Relaxed structures: Mg3Gd

In Mg3Gd, one Gd atom in 8 was replaced by Ca or Y. All runs used one cell of 32 atoms, in which the atoms and the lattice relaxed.

Ca substituting for Gd in Mg3Gd (Fm-3m), 1 in 8, spin-polarized, not the ground state, relaxed in PBEsol:
{"group": "Fm-3m", "cell": {"a": 14.586}, "sites": [["Ca", "4a", 0, 0, 0], ["Gd", "4b", 0, 0, 0.5], ["Gd", "24d", 0, 0.25, 0.25], ["Mg", "8c", 0.25, 0.25, 0.25], ["Mg", "24e", 0, 0, 0.2518], ["Mg", "32f", 0.125, 0.125, 0.375], ["Mg", "32f", 0.1253, 0.1253, 0.1253]]}

Ca substituting for Gd in Mg3Gd (Fm-3m), 1 in 8, spin-polarized, not the ground state, relaxed in r2SCAN:
{"group": "Fm-3m", "cell": {"a": 14.695}, "sites": [["Ca", "4a", 0, 0, 0], ["Gd", "4b", 0, 0, 0.5], ["Gd", "24d", 0, 0.25, 0.25], ["Mg", "8c", 0.25, 0.25, 0.25], ["Mg", "24e", 0, 0, 0.2518], ["Mg", "32f", 0.125, 0.125, 0.375], ["Mg", "32f", 0.1252, 0.1252, 0.1252]]}

Y substituting for Gd in Mg3Gd (Fm-3m), 1 in 8, spin-polarized, not the ground state, relaxed in PBEsol:
{"group": "Fm-3m", "cell": {"a": 14.553}, "sites": [["Gd", "4b", 0, 0, 0.5], ["Gd", "24d", 0, 0.25, 0.25], ["Mg", "8c", 0.25, 0.25, 0.25], ["Mg", "24e", 0, 0, 0.25], ["Mg", "32f", 0.1249, 0.1249, 0.1249], ["Mg", "32f", 0.1251, 0.1251, 0.3749], ["Y", "4a", 0, 0, 0]]}

Y substituting for Gd in Mg3Gd (Fm-3m), 1 in 8, spin-polarized, not the ground state, relaxed in r2SCAN:
{"group": "Fm-3m", "cell": {"a": 14.662}, "sites": [["Gd", "4b", 0, 0, 0.5], ["Gd", "24d", 0, 0.25, 0.25], ["Mg", "8c", 0.25, 0.25, 0.25], ["Mg", "24e", 0, 0, 0.25], ["Mg", "32f", 0.1249, 0.1249, 0.1249], ["Mg", "32f", 0.125, 0.125, 0.375], ["Y", "4a", 0, 0, 0]]}
